Fe3MnPtNi7 (Pmmm)

This crystal was derived from Fe3CoPtNi7 (Pmmm; itself made from Ni3Fe by substitution) by replacing Co by Mn.

Structure relaxed by r2SCAN in a DFT program. Relaxed separately: the hybrid HSE06 and PBEsol.

Computing times, on virtual CPUs of a shared AMD EPYC server
Method | k-points | One run
r2SCAN | 10×10×3 | 2.1 min on 2 CPUs
PBEsol | 10×10×3 | 2.7 min on 1 CPU
r2SCAN+rVV10 | 10×10×3 | 60 s on 2 CPUs
HSE06 | 10×10×3 | 82 s on 16 CPUs
HSE12s | 10×10×3 | 1.7 min on 16 CPUs
PBEsol+DMFT (w2dynamics) | 10×10×4 | not given
One run is the wall time to compute the 12-atom cell from scratch, at fixed geometry with those k-points, plus any analysis of its bands, orbitals and charges, which differs between methods. DMFT's k-points and times are for primitive cells, which can have fewer atoms, and one run covers its bands and all the iterations of its loop.

r2SCAN tends to overstate a metal's moments. The formation energy's elemental references include antiferromagnetic fcc Mn. HSE06 tends to make a metal's bands too wide and its moments too large, so a GGA is often nearer to measurement. The density of states is a broadened average over interpolated bands, and can be 20% or more from the value at the Fermi level itself. The spins were started parallel, and another order may lie lower.

Property | r2SCAN | HSE06 | PBEsol
Formation energy (eV/atom) | −0.176 | −0.305 | −0.074
Spin moment per atom (μB) | 1.57 | 1.71 | 1.38
Volume per atom (Å³) | 11.66 | 12.07 | 11.24
Bulk modulus (GPa) | 196 | n/a | 211
Density of states within 0.4 eV of E_F (states/eV per atom) | 0.62 | 0.22 | 0.93

It has no band gap in r2SCAN, and the states at the Fermi level are mainly Ni d and Fe d. It has none in HSE06 either. Dynamical mean-field theory (PBEsol+DMFT in w2dynamics; U = 6.6 eV and J = 0.82 eV on Fe d; U = 6 eV and J = 0.76 eV on Mn d; U = 8.5 eV and J = 0.93 eV on Ni d) describes the paramagnet at 600 K. Such results depend on U and J. The paramagnet is a bad metal, in which d electrons of Fe and Mn scatter too strongly to form quasiparticles, so it has no mass enhancement. It has unscreened d moments of up to 3.6 μB.

At 0 K, PBEsol finds no imaginary vibration at the zone centre, though the machine-learned potential SevenNet-0 finds it unstable, with imaginary vibration in a supercell of 48 atoms (down to 49i cm⁻¹).

{"space_group": "Pmmm (No. 47)", "abc_angstrom": [3.549, 3.625, 10.875], "angles": [90, 90, 90], "sites": [["Fe", "1a", 0, 0, 0], ["Fe", "2q", 0, 0, 0.3129], ["Mn", "1g", 0, 0.5, 0.5], ["Ni", "2s", 0.5, 0, 0.1582], ["Ni", "2r", 0, 0.5, 0.1585], ["Ni", "1f", 0.5, 0.5, 0], ["Ni", "2t", 0.5, 0.5, 0.3192], ["Pt", "1d", 0.5, 0, 0.5]]}